Computed properties of SrCaRh3O8 (R3m)

This crystal was modelled from Ca2Ir3O8 (R-3m; itself made from Ca2Pt3O8 by substitution) by replacing 50% of the Ca by Sr in an ordered pattern, then replacing Ir by Rh.

The DFT code relaxed the cell in PBEsol, with the DFT code's soft PAW datasets, plane waves to 420 eV, Gaussian smearing of 0.1 eV. That geometry also served for r2SCAN. A copy was also relaxed with the machine-learned potential MACE-MPA-0.

Computing times, on virtual CPUs of a shared Intel Xeon (Granite Rapids) server
Method | k-points | One run
PBEsol | 7×7×7 | 1.7 min on 2 CPUs
r2SCAN | 7×7×7 | 4.9 min on 2 CPUs
MACE-MPA-0 | n/a | under 1 s on 1 CPU
One run is the wall time to compute the 13-atom cell from scratch, at fixed geometry with those k-points, plus any analysis of its bands, orbitals and charges, which differs between methods.

The density of states is a broadened average over interpolated bands, and can be 20% or more from the value at the Fermi level itself. PBEsol often misses the gap of magnetic compounds like this one. The spins were started parallel, and another order may lie lower.

data_SrCaRh3O8
_symmetry_space_group_name_H-M 'R3m'
_symmetry_Int_Tables_number 160
_cell_length_a 6.18
_cell_length_b 6.18
_cell_length_c 15.358
_cell_angle_alpha 90
_cell_angle_beta 90
_cell_angle_gamma 120
loop_
_atom_site_label
_atom_site_fract_x
_atom_site_fract_y
_atom_site_fract_z
O1 0 0 0.3934
O2 0 0 0.6045
O3 0.3778 0.1889 0.0678
O4 0.3049 0.1524 0.2678
Sr1 0 0 0.1466
Ca1 0 0 0.8515
Rh1 0.167 0.334 0.3325

Formation energy (eV/atom): PBEsol gives −1.539, MACE-MPA-0 gives −1.617
Spin moment per atom (μB): PBEsol gives 0.04, r2SCAN gives 0.07
Volume per atom (Å³): PBEsol gives 13.02, MACE-MPA-0 gives 13.70
Bulk modulus (GPa): MACE-MPA-0 gives 107
Density of states within 0.4 eV of E_F (states/eV per atom): PBEsol gives 0.56, r2SCAN gives 0.49

It has no band gap in PBEsol, and the states at the Fermi level are mainly Rh d and O p.

At 0 K, MACE-MPA-0 finds no imaginary vibration at the zone centre.